Relaxed structures: WPd5Cu4

One point defect at a time was put into WPd5Cu4: W-on-Cu antisite (site 1 of 2); Cu vacancy (site 2 of 2); W vacancy. The perfect cell has 40 atoms. Its lattice was held, and the atoms relaxed.

WPd5Cu4 (P4/mmm), relaxed in PBEsol:
{"group": "P4/mmm", "cell": {"a": 2.782, "c": 17.287}, "sites": [["Cu", "2g", 0, 0, 0.2099], ["Cu", "2g", 0, 0, 0.4031], ["Pd", "1d", 0.5, 0.5, 0.5], ["Pd", "2h", 0.5, 0.5, 0.1089], ["Pd", "2h", 0.5, 0.5, 0.3059], ["W", "1a", 0, 0, 0]]}

A neutral W-on-Cu antisite (site 1 of 2) in WPd5Cu4 (P4/mmm), 40-atom cell, relaxed in r2SCAN:
{"group": "I4mm", "cell": {"a": 5.604, "c": 34.647}, "sites": [["Cu", "2a", 0, 0, 0.2028], ["Cu", "2a", 0, 0, 0.2989], ["Cu", "2a", 0, 0, 0.3942], ["Cu", "2a", 0, 0, 0.6043], ["Cu", "2a", 0, 0, 0.7046], ["Cu", "2a", 0, 0, 0.7986], ["Cu", "2a", 0, 0, 0.894], ["Cu", "4b", 0, 0.5, 0.105], ["Cu", "4b", 0, 0.5, 0.2033], ["Cu", "4b", 0, 0.5, 0.2989], ["Cu", "4b", 0, 0.5, 0.3941], ["Pd", "8c", 0.2475, 0.2475, 0.6541], ["Pd", "8c", 0.2476, 0.2476, 0.0542], ["Pd", "8c", 0.2491, 0.2491, 0.2509], ["Pd", "8c", 0.2496, 0.2496, 0.9439], ["Pd", "8c", 0.2499, 0.2499, 0.8467], ["W", "2a", 0, 0, 0.1079], ["W", "2a", 0, 0, 0.4969], ["W", "2a", 0, 0, 0.9982], ["W", "4b", 0, 0.5, 0.4989]]}

A neutral W-on-Cu antisite (site 1 of 2) in WPd5Cu4 (P4/mmm), 40-atom cell, relaxed in PBEsol:
{"group": "I4mm", "cell": {"a": 5.563, "c": 34.574}, "sites": [["Cu", "2a", 0, 0, 0.2028], ["Cu", "2a", 0, 0, 0.299], ["Cu", "2a", 0, 0, 0.3943], ["Cu", "2a", 0, 0, 0.6042], ["Cu", "2a", 0, 0, 0.7044], ["Cu", "2a", 0, 0, 0.7986], ["Cu", "2a", 0, 0, 0.8942], ["Cu", "4b", 0, 0.5, 0.1049], ["Cu", "4b", 0, 0.5, 0.2032], ["Cu", "4b", 0, 0.5, 0.2989], ["Cu", "4b", 0, 0.5, 0.3942], ["Pd", "8c", 0.2475, 0.2475, 0.6541], ["Pd", "8c", 0.248, 0.248, 0.0539], ["Pd", "8c", 0.2492, 0.2492, 0.2509], ["Pd", "8c", 0.2496, 0.2496, 0.9441], ["Pd", "8c", 0.2499, 0.2499, 0.8468], ["W", "2a", 0, 0, 0.1077], ["W", "2a", 0, 0, 0.4971], ["W", "2a", 0, 0, 0.9981], ["W", "4b", 0, 0.5, 0.4989]]}

A neutral Cu vacancy (site 2 of 2) in WPd5Cu4 (P4/mmm), 40-atom cell, relaxed in r2SCAN:
{"group": "I4mm", "cell": {"a": 5.604, "c": 34.647}, "sites": [["Cu", "2a", 0, 0, 0.1055], ["Cu", "2a", 0, 0, 0.298], ["Cu", "2a", 0, 0, 0.3944], ["Cu", "2a", 0, 0, 0.6071], ["Cu", "2a", 0, 0, 0.7016], ["Cu", "2a", 0, 0, 0.7963], ["Cu", "2a", 0, 0, 0.8948], ["Cu", "4b", 0, 0.5, 0.1063], ["Cu", "4b", 0, 0.5, 0.2015], ["Cu", "4b", 0, 0.5, 0.2972], ["Cu", "4b", 0, 0.5, 0.3946], ["Pd", "8c", 0.246, 0.246, 0.2484], ["Pd", "8c", 0.2463, 0.2463, 0.1546], ["Pd", "8c", 0.2492, 0.2492, 0.8462], ["Pd", "8c", 0.2494, 0.2494, 0.5552], ["Pd", "8c", 0.25, 0.25, 0.4457], ["W", "2a", 0, 0, 0.0004], ["W", "2a", 0, 0, 0.5003], ["W", "4b", 0, 0.5, 0.0005]]}

A neutral Cu vacancy (site 2 of 2) in WPd5Cu4 (P4/mmm), 40-atom cell, relaxed in PBEsol:
{"group": "I4mm", "cell": {"a": 5.563, "c": 34.574}, "sites": [["Cu", "2a", 0, 0, 0.1054], ["Cu", "2a", 0, 0, 0.2979], ["Cu", "2a", 0, 0, 0.3945], ["Cu", "2a", 0, 0, 0.607], ["Cu", "2a", 0, 0, 0.7016], ["Cu", "2a", 0, 0, 0.7963], ["Cu", "2a", 0, 0, 0.8949], ["Cu", "4b", 0, 0.5, 0.1062], ["Cu", "4b", 0, 0.5, 0.2015], ["Cu", "4b", 0, 0.5, 0.2971], ["Cu", "4b", 0, 0.5, 0.3947], ["Pd", "8c", 0.2458, 0.2458, 0.2483], ["Pd", "8c", 0.2461, 0.2461, 0.1546], ["Pd", "8c", 0.2492, 0.2492, 0.8462], ["Pd", "8c", 0.2494, 0.2494, 0.5551], ["Pd", "8c", 0.25, 0.25, 0.4458], ["W", "2a", 0, 0, 0.0004], ["W", "2a", 0, 0, 0.5003], ["W", "4b", 0, 0.5, 0.0005]]}

A neutral W vacancy in WPd5Cu4 (P4/mmm), 40-atom cell, relaxed in r2SCAN:
{"group": "I4/mmm", "cell": {"a": 5.604, "c": 34.647}, "sites": [["Cu", "4e", 0, 0, 0.1042], ["Cu", "4e", 0, 0, 0.2008], ["Cu", "4e", 0, 0, 0.2987], ["Cu", "4e", 0, 0, 0.3981], ["Cu", "8g", 0, 0.5, 0.1036], ["Cu", "8g", 0, 0.5, 0.201], ["Pd", "8f", 0.25, 0.25, 0.25], ["Pd", "16m", 0.2439, 0.2439, 0.0522], ["Pd", "16m", 0.249, 0.249, 0.3481], ["W", "2b", 0, 0, 0.5], ["W", "4c", 0, 0.5, 0]]}

A neutral W vacancy in WPd5Cu4 (P4/mmm), 40-atom cell, relaxed in PBEsol:
{"group": "I4/mmm", "cell": {"a": 5.563, "c": 34.574}, "sites": [["Cu", "4e", 0, 0, 0.104], ["Cu", "4e", 0, 0, 0.2008], ["Cu", "4e", 0, 0, 0.2988], ["Cu", "4e", 0, 0, 0.398], ["Cu", "8g", 0, 0.5, 0.1035], ["Cu", "8g", 0, 0.5, 0.201], ["Pd", "8f", 0.25, 0.25, 0.25], ["Pd", "16m", 0.2441, 0.2441, 0.0522], ["Pd", "16m", 0.2491, 0.2491, 0.3481], ["W", "2b", 0, 0, 0.5], ["W", "4c", 0, 0.5, 0]]}
